SnGeAsBr (Amm2)

SnGeAsBr was built from Sn2AsBr (Amm2; itself made from SnS by substitution) by making a 1 + 1 superlattice of Sn and Ge (001) planes (on the ordered crystal's own axes).

Method
Structure relaxed by r2SCAN+rVV10 in our DFT code. Also run on that structure: LDA (VASP). Relaxed separately: rVV10 (our DFT code).

Computing times, on virtual CPUs of a shared Intel Xeon (Granite Rapids) server
Method | k-points | One run
r2SCAN+rVV10 (our DFT code) | 9×9×9 | 1.9 min on 2 CPUs
r2SCAN+rVV10 (VASP) | 9×9×9 | not given
rVV10 (our DFT code) | 9×9×9 | 1.9 min on 1 CPU
LDA (VASP) | 9×9×9 | not given
r2SCAN (VASP) | 9×9×9 | not given
One run is the wall time to compute the 4-atom cell from scratch, at fixed geometry with those k-points, plus any analysis of its bands, orbitals and charges, which differs between methods.

A machine-learned potential finds that this structure, once disturbed, distorts and gains at least 134 meV per atom. The formation energy's elemental references include the Br2 molecule. The density of states is a broadened average over interpolated bands, and can be 20% or more from the value at the Fermi level itself.

Structure
data_SnGeAsBr
_symmetry_space_group_name_H-M 'Amm2'
_symmetry_Int_Tables_number 38
_cell_length_a 4.077
_cell_length_b 4.233
_cell_length_c 11.375
_cell_angle_alpha 90
_cell_angle_beta 90
_cell_angle_gamma 90
loop_
_atom_site_label
_atom_site_fract_x
_atom_site_fract_y
_atom_site_fract_z
As1 0 0 0.6464
Br1 0.5 0 0.3602
Ge1 0.5 0 0.1125
Sn1 0 0 0.8809

Properties
Property | Method and value
Formation energy (eV/atom) | r2SCAN+rVV10 gives 0.017, rVV10 gives −0.106
Volume per atom (Å³) | r2SCAN+rVV10 gives 24.54, rVV10 gives 26.92
Density of states within 0.4 eV of E_F (states/eV per atom) | r2SCAN+rVV10 gives 0.24, rVV10 gives 0.29, LDA gives 0.29

It has no band gap in r2SCAN+rVV10.